Relaxed structures: SrHfO3

In SrHfO3, every Sr atom was replaced by Mg, Ca or Pb. Each began in the structure of SrHfO3, and the atoms and the lattice relaxed within its symmetry.

MgHfO3 (Pm-3m), unstable to distortion according to a learned potential, relaxed in PBE (VASP):
{"group": "Pm-3m", "cell": {"a": 4.069}, "sites": [["Hf", "1b", 0.5, 0.5, 0.5], ["Mg", "1a", 0, 0, 0], ["O", "3c", 0, 0.5, 0.5]]}

CaHfO3 (Pm-3m), held on the lattice of SrHfO3, relaxed in PBE (VASP):
{"group": "Pm-3m", "cell": {"a": 4.139}, "sites": [["Ca", "1a", 0, 0, 0], ["Hf", "1b", 0.5, 0.5, 0.5], ["O", "3c", 0, 0.5, 0.5]]}
